Relaxed structures: W3NbS8

Biaxial strain was applied to W3NbS8 in the (0001) plane. Positive strain is tensile. The atoms and the rest of the lattice relaxed, so that the only stress is the imposed one.

W3NbS8 (P-6m2), -1.5% biaxial strain in the (0001) plane, relaxed in PBE+D3(BJ) (VASP):
{"group": "P-6m2", "cell": {"a": 3.14, "c": 24.185}, "sites": [["Nb", "1a", 0, 0, 0], ["S", "2g", 0, 0, 0.1845], ["S", "2g", 0, 0, 0.315], ["S", "2h", "1/3", "2/3", 0.0671], ["S", "2h", "1/3", "2/3", 0.4347], ["W", "1b", 0, 0, 0.5], ["W", "2h", "1/3", "2/3", 0.2497]]}

W3NbS8 (P-6m2), +1.5% biaxial strain in the (0001) plane, relaxed in PBE+D3(BJ) (VASP):
{"group": "P-6m2", "cell": {"a": 3.236, "c": 23.978}, "sites": [["Nb", "1a", 0, 0, 0], ["S", "2g", 0, 0, 0.1854], ["S", "2g", 0, 0, 0.3142], ["S", "2h", "1/3", "2/3", 0.0662], ["S", "2h", "1/3", "2/3", 0.4356], ["W", "1b", 0, 0, 0.5], ["W", "2h", "1/3", "2/3", 0.2498]]}

W3NbS8 (P-6m2), +3% biaxial strain in the (0001) plane, relaxed in PBE+D3(BJ) (VASP):
{"group": "P-6m2", "cell": {"a": 3.284, "c": 23.886}, "sites": [["Nb", "1a", 0, 0, 0], ["S", "2g", 0, 0, 0.1859], ["S", "2g", 0, 0, 0.3139], ["S", "2h", "1/3", "2/3", 0.0657], ["S", "2h", "1/3", "2/3", 0.436], ["W", "1b", 0, 0, 0.5], ["W", "2h", "1/3", "2/3", 0.2499]]}

W3NbS8 (P-6m2), +3% biaxial strain in the (0001) plane, other dimensions held, relaxed in PBE+D3(BJ) (VASP):
{"group": "P-6m2", "cell": {"a": 3.284, "c": 24.078}, "sites": [["Nb", "1a", 0, 0, 0], ["S", "2g", 0, 0, 0.1862], ["S", "2g", 0, 0, 0.3133], ["S", "2h", "1/3", "2/3", 0.0653], ["S", "2h", "1/3", "2/3", 0.4364], ["W", "1b", 0, 0, 0.5], ["W", "2h", "1/3", "2/3", 0.2498]]}
